Relaxed structures: GaAlAs2

Superlattices of GaAlAs2 and GaAlP2 were built with (11-20) interfaces. Each has n planes of As and then n of P, and n was varied. Each stands free: its atoms and lattice relaxed, so the two kinds of layer share one in-plane lattice. The two pure crystals are given unstrained, in the same structure.

GaAlAsP (Pm), 1 + 1 superlattice, relaxed in PBEsol:
{"group": "Pm", "cell": {"a": 6.452, "b": 3.923, "c": 6.788, "beta": 90.0}, "sites": [["Al", "1a", 0.4941, 0, 0.6597], ["Al", "1b", 0.5079, 0.5, 0.1739], ["As", "1b", 0.1265, 0.5, 0.1683], ["As", "1b", 0.6255, 0.5, 0.8318], ["Ga", "1a", 0.9935, 0, 0.3402], ["Ga", "1b", 0.0052, 0.5, 0.8262], ["P", "1a", 0.125, 0, 0.6648], ["P", "1a", 0.6261, 0, 0.3351]]}

GaAlAsP (Pc), 2 + 2 superlattice, relaxed in PBEsol:
{"group": "Pc", "cell": {"a": 6.451, "b": 7.85, "c": 6.784, "beta": 90.0}, "sites": [["Al", "2a", 0.4923, 0.3678, 0.3272], ["Al", "2a", 0.5055, 0.1181, 0.8389], ["As", "2a", 0.3739, 0.3705, 0.6688], ["As", "2a", 0.8729, 0.3707, 0.3315], ["Ga", "2a", 0.0062, 0.1182, 0.1611], ["Ga", "2a", 0.9949, 0.3678, 0.6728], ["P", "2a", 0.3746, 0.1201, 0.1647], ["P", "2a", 0.8757, 0.1202, 0.8351]]}

GaAlAsP (Pm), 3 + 3 superlattice, relaxed in PBEsol:
{"group": "Pm", "cell": {"a": 6.454, "b": 11.779, "c": 6.78, "beta": 90.01}, "sites": [["Al", "1a", 0.5045, 0, 0.8364], ["Al", "1b", 0.4933, 0.5, 0.3301], ["Al", "2c", 0.4928, 0.3259, 0.8281], ["Al", "2c", 0.5053, 0.1594, 0.3383], ["As", "1b", 0.3728, 0.5, 0.6694], ["As", "1b", 0.8718, 0.5, 0.3311], ["As", "2c", 0.3736, 0.3274, 0.1689], ["As", "2c", 0.8726, 0.3275, 0.8313], ["Ga", "1a", 0.0053, 0, 0.1634], ["Ga", "1b", 0.9957, 0.5, 0.6699], ["Ga", "2c", 0.006, 0.1596, 0.6617], ["Ga", "2c", 0.9953, 0.326, 0.1718], ["P", "1a", 0.3759, 0, 0.165], ["P", "1a", 0.8767, 0, 0.8346], ["P", "2c", 0.3748, 0.1606, 0.665], ["P", "2c", 0.8758, 0.1607, 0.3349]]}
